PbSeSO8 (Cm)

This crystal was modelled from PtS2O8 (C2/m) by replacing 50% of the S by Se in an ordered pattern, then replacing Pt by Pb. Relaxed with r2SCAN+D3(BJ) (VASP) in place of r2SCAN+D3(BJ) (our DFT code), this cell has proportions that differ by 2%, so its geometry is uncertain.

Method
The geometry is from r2SCAN+D3(BJ) (our DFT code, 500 eV cutoff) under symmetry constraints. Values from the hybrid HSE06+D3(BJ) (our DFT code) follow a separate relaxation.

Computing times, on virtual CPUs of a shared AMD EPYC server
Method | k-points | One run
r2SCAN+D3(BJ) (our DFT code) | 5×5×5 | 79 s on 1 CPU
r2SCAN+D3(BJ) (VASP) | 5×5×5 | not given
r2SCAN+rVV10 (VASP) | 5×5×5 | not given
r2SCAN0 (VASP) | 3×3×3 | not given
HSE06+D3(BJ) (our DFT code) | 4×4×4 | 58 s on 2 CPUs
HSE06+D3(BJ) (VASP) | 3×3×3 | not given
One run is the wall time to compute the 11-atom cell from scratch, at fixed geometry with those k-points, plus any analysis of its bands, orbitals and charges, which differs between methods. Semilocal runs correct the energies, forces and stresses of HSE06+D3(BJ) (our DFT code) for a coarse k-mesh, and a single run's time leaves them out.

Spin-orbit coupling is left out of the properties listed below, though the crystal holds Pb. The formation energy's elemental references include the S8 molecule. HSE06+D3(BJ) (our DFT code): In tests on layered crystals, this functional made a layer's own lattice about 1% too small, and put the layers about 3% too close. The HSE06+D3(BJ) k-mesh is coarse, which can put its gap about 0.1 eV off.

Structure
The crystal is monoclinic (Cm). Its primitive cell in extended XYZ format, in Å:
11
Lattice="1.084 -4.9642 -3.1535 1.084 -4.9642 3.1535 -4.9471 0.0323 0" pbc="T T T"
O -1.234 -1.706 0
O -1.394 -8.153 0
O -3.084 -3.573 0
O 0.319 -6.535 0
O -2.505 -6.095 -1.878
O -0.368 -3.72 1.973
O -0.368 -3.72 -1.973
O -2.505 -6.095 1.878
Se -2.883 -1.992 0
S 0.108 -7.944 0
Pb -2.762 -9.842 0

Properties
Property | Method and value
Band gap (eV) | r2SCAN+D3(BJ) gives 1.60, HSE06+D3(BJ) gives 2.95
Formation energy (eV/atom) | r2SCAN+D3(BJ) gives −0.877, HSE06+D3(BJ) gives −0.790
Volume per atom (Å³) | r2SCAN+D3(BJ) gives 14.06, HSE06+D3(BJ) gives 14.27
Harmonic-mean electron mass (m_e) | r2SCAN+D3(BJ) gives 0.759, HSE06+D3(BJ) gives 0.754

In r2SCAN+D3(BJ) the gap is direct; the valence edge is mainly O p; the conduction edge is mainly O p and Pb s. Local-orbital LDA in the program SIESTA disagrees on the volume per atom, giving 12.30 Å³. rVV10 in our DFT code disagrees on the band gap, giving 0.76 eV.

Stability
At 0 K, r2SCAN+D3(BJ) finds it unstable, with imaginary vibration at the zone centre (down to 26i cm⁻¹).